Ba2CuSi (R3m)

This crystal was derived from Ba2AuSi (R3m) by replacing Au by Cu.

How was it computed?
We optimised the atoms and lattice with plane-wave r2SCAN in our DFT code, keeping the symmetry. For comparison we relaxed it with the hybrid HSE06 (our DFT code).

Computing times, on virtual CPUs of a shared AMD EPYC server
Method | k-points | One run
r2SCAN (our DFT code) | 9×9×9 | 62 s on 1 CPU
r2SCAN+SOC (our DFT code) | 9×9×9 | 1.7 min on 2 CPUs
HSE06 (our DFT code) | 7×7×7 | 62 s on 4 CPUs
One run is the wall time to compute the 4-atom cell from scratch, at fixed geometry with those k-points, plus any analysis of its bands, orbitals and charges, which differs between methods.

The plasma energy is the unscreened one, from the bands' slopes on the Fermi surface, which was sampled on a fine grid of its own, and not on the k-mesh. It is not the plasmon's energy, which is shifted by transitions between bands. Among metals that have been measured, Drude fits to optical data mostly come within 10% of such values for simple and noble metals. They are up to about 40% lower for transition metals and their compounds, and lower still for strongly correlated ones. The mean over directions is a root mean square, and can be far from the value in any one direction: here the values in the basal plane and along c differ by a factor of up to 1.6. The resistivity is only the part that phonons cause in a perfect, ordered crystal, by the Boltzmann equation with harmonic phonons and no thermal expansion. In tests, half of 74 compounds measured 1.1 to 2 times r2SCAN's value, or 1.2 to 2.1 times PBEsol's, in part from their defects. A quarter measured more, carbides often several times as much, and a few about a third less than was computed. The mean over directions is the inverse of the mean conductivity, and is near a polycrystal's value. HSE06 tends to make a metal's bands too wide and its moments too large, so a GGA is often nearer to measurement.

Where are the atoms?
The crystal is trigonal (R3m). Its primitive cell in extended XYZ format, in Å:
4
Lattice="-4.3926 0 0 2.1963 -3.8041 0 2.1963 1.268 8.8766" pbc="T T T"
Si 0 0 6.608
Ba 0 -2.536 8.744
Ba 0 -2.536 4.477
Cu 2.196 -1.268 6.61

What does the calculation predict?
Property | Method and value
Formation energy (eV/atom) | r2SCAN gives −0.320, HSE06 gives −0.316
Volume per atom (Å³) | r2SCAN gives 37.08, HSE06 gives 38.33
Resistivity from phonons at 300 K (mean over directions), in μΩ cm | r2SCAN gives 55.7
Drude plasma energy (mean over directions), in eV | r2SCAN gives 2.33

It has no band gap in r2SCAN. It has none in HSE06 either. Local-orbital LDA in the program SIESTA disagrees on the volume per atom, giving 31.95 Å³. PBEsol in our DFT code disagrees on the volume per atom, giving 34.20 Å³.

What is known of its stability?
At 0 K, r2SCAN finds no imaginary vibration in a supercell of 256 atoms, though the machine-learned potential PET-OMAD-S finds almost no stiffness against one strain.